Relaxed structures: PtAu

The crystal structure of PtAu was changed from CuPt type to P4/nmm, Pmmn or P63/mmc. The composition was held, and the atoms and the lattice relaxed within each structure's symmetry.

PtAu (R-3m), relaxed in SG4 (VASP):
{"group": "R-3m", "cell": {"a": 2.807, "c": 13.943}, "sites": [["Au", "3b", 0, 0, 0.5], ["Pt", "3a", 0, 0, 0]]}

PtAu (R-3m), relaxed in MS2 (VASP):
{"group": "R-3m", "cell": {"a": 2.803, "c": 13.935}, "sites": [["Au", "3b", 0, 0, 0.5], ["Pt", "3a", 0, 0, 0]]}

PtAu (P4/nmm), relaxed in LDA (GPAW):
{"group": "P4/nmm", "origin": 2, "cell": {"a": 2.79, "c": 8.104}, "sites": [["Au", "2c", 0.25, 0.25, 0.3684], ["Pt", "2c", 0.25, 0.25, 0.883]]}

PtAu (P4/nmm), relaxed in MS2 (VASP):
{"group": "P4/nmm", "origin": 2, "cell": {"a": 2.793, "c": 8.125}, "sites": [["Au", "2c", 0.25, 0.25, 0.3694], ["Pt", "2c", 0.25, 0.25, 0.8816]]}

PtAu (Pmmn), relaxed in LDA (GPAW):
{"group": "Pmmn", "origin": 2, "cell": {"a": 2.805, "b": 3.905, "c": 5.764}, "sites": [["Au", "2a", 0.25, 0.25, 0.3708], ["Pt", "2a", 0.25, 0.25, 0.8842]]}

PtAu (Pmmn), relaxed in MS2 (VASP):
{"group": "Pmmn", "origin": 2, "cell": {"a": 2.81, "b": 3.956, "c": 5.7}, "sites": [["Au", "2a", 0.25, 0.25, 0.372], ["Pt", "2a", 0.25, 0.25, 0.8825]]}

PtAu (P63/mmc), relaxed in MS2 (VASP):
{"group": "P6_3/mmc", "cell": {"a": 2.788, "c": 9.414}, "sites": [["Au", "2a", 0, 0, 0], ["Pt", "2c", "1/3", "2/3", 0.25]]}
